Relaxed structures: GaAl3As4

In GaAl3As4, one Al atom in 12 (site 2 of 2) was replaced by Si, Ge or Cd. All runs used one cell of 32 atoms, in which the atoms and the lattice relaxed.

Si substituting for Al (site 2 of 2) in GaAl3As4 (P-3m1), 1 in 12, relaxed in PBEsol:
{"group": "P-3m1", "cell": {"a": 7.451, "c": 12.142}, "sites": [["Al", "2c", 0, 0, 0.249], ["Al", "3f", 0, 0.5, 0.5], ["Al", "6i", 0.0031, 0.5016, 0.7474], ["As", "2d", "1/3", "2/3", 0.1345], ["As", "2d", "1/3", "2/3", 0.6232], ["As", "6i", 0.1645, 0.3289, 0.3785], ["As", "6i", 0.1671, 0.3343, 0.8707], ["Ga", "1a", 0, 0, 0], ["Ga", "3e", 0, 0.5, 0], ["Si", "1b", 0, 0, 0.5]]}

Ge substituting for Al (site 2 of 2) in GaAl3As4 (P-3m1), 1 in 12, relaxed in PBEsol:
{"group": "P-3m1", "cell": {"a": 7.462, "c": 12.205}, "sites": [["Al", "2c", 0, 0, 0.2522], ["Al", "3f", 0, 0.5, 0.5], ["Al", "6i", 0.0021, 0.501, 0.7494], ["As", "2d", "1/3", "2/3", 0.1271], ["As", "2d", "1/3", "2/3", 0.6251], ["As", "6i", 0.1657, 0.3314, 0.8699], ["As", "6i", 0.1693, 0.3386, 0.3745], ["Ga", "1a", 0, 0, 0], ["Ga", "3e", 0, 0.5, 0], ["Ge", "1b", 0, 0, 0.5]]}

Cd substituting for Al (site 2 of 2) in GaAl3As4 (P-3m1), 1 in 12, relaxed in PBEsol:
{"group": "P-3m1", "cell": {"a": 7.496, "c": 12.176}, "sites": [["Al", "2c", 0, 0, 0.2554], ["Al", "3f", 0, 0.5, 0.5], ["Al", "6i", 0.0029, 0.5015, 0.7507], ["As", "2d", "1/3", "2/3", 0.1248], ["As", "2d", "1/3", "2/3", 0.6242], ["As", "6i", 0.1649, 0.3298, 0.8694], ["As", "6i", 0.1732, 0.3463, 0.3713], ["Cd", "1b", 0, 0, 0.5], ["Ga", "1a", 0, 0, 0], ["Ga", "3e", 0, 0.5, 0]]}
